Relaxed structures: Ca2Pt3AlSi4

In Ca2Pt3AlSi4, one Pt atom in 9 (4-fold site) was replaced by Ni or Pd. All runs used one cell of 30 atoms, in which the atoms and the lattice relaxed.

Ca2Pt3AlSi4 (C222), relaxed in r2SCAN:
{"group": "C222", "cell": {"a": 5.796, "b": 5.822, "c": 10.358}, "sites": [["Al", "2b", 0, 0.5, 0], ["Ca", "4k", 0.25, 0.25, 0.2531], ["Pt", "2a", 0, 0, 0], ["Pt", "4k", 0.25, 0.25, 0.6238], ["Si", "2c", 0, 0.5, 0.5], ["Si", "2d", 0, 0, 0.5], ["Si", "4k", 0.25, 0.25, 0.8562]]}

Ni substituting for Pt (4-fold site) in Ca2Pt3AlSi4 (C222), 1 in 9, relaxed in r2SCAN:
{"group": "C222", "cell": {"a": 5.779, "b": 17.406, "c": 10.344}, "sites": [["Al", "2b", 0, 0.5, 0], ["Al", "4g", 0, 0.1657, 0], ["Ca", "4k", 0.25, 0.25, 0.7483], ["Ca", "8l", 0.2473, 0.4164, 0.2517], ["Ni", "2a", 0, 0, 0], ["Pt", "4g", 0, 0.3346, 0], ["Pt", "4k", 0.25, 0.25, 0.3756], ["Pt", "8l", 0.2492, 0.0831, 0.625], ["Si", "2c", 0, 0.5, 0.5], ["Si", "2d", 0, 0, 0.5], ["Si", "4h", 0, 0.1666, 0.5], ["Si", "4h", 0, 0.3338, 0.5], ["Si", "4k", 0.25, 0.25, 0.1427], ["Si", "8l", 0.2407, 0.0803, 0.8591]]}

Pd substituting for Pt (4-fold site) in Ca2Pt3AlSi4 (C222), 1 in 9, relaxed in r2SCAN:
{"group": "C222", "cell": {"a": 5.808, "b": 17.494, "c": 10.347}, "sites": [["Al", "2b", 0, 0.5, 0], ["Al", "4g", 0, 0.1667, 0], ["Ca", "4k", 0.25, 0.25, 0.7457], ["Ca", "8l", 0.2489, 0.0832, 0.2533], ["Pd", "2a", 0, 0, 0], ["Pt", "4g", 0, 0.3315, 0], ["Pt", "4k", 0.25, 0.25, 0.3766], ["Pt", "8l", 0.2496, 0.4166, 0.6234], ["Si", "2c", 0, 0.5, 0.5], ["Si", "2d", 0, 0, 0.5], ["Si", "4h", 0, 0.1666, 0.5], ["Si", "4h", 0, 0.3333, 0.5], ["Si", "4k", 0.25, 0.25, 0.1444], ["Si", "8l", 0.2465, 0.4153, 0.8562]]}
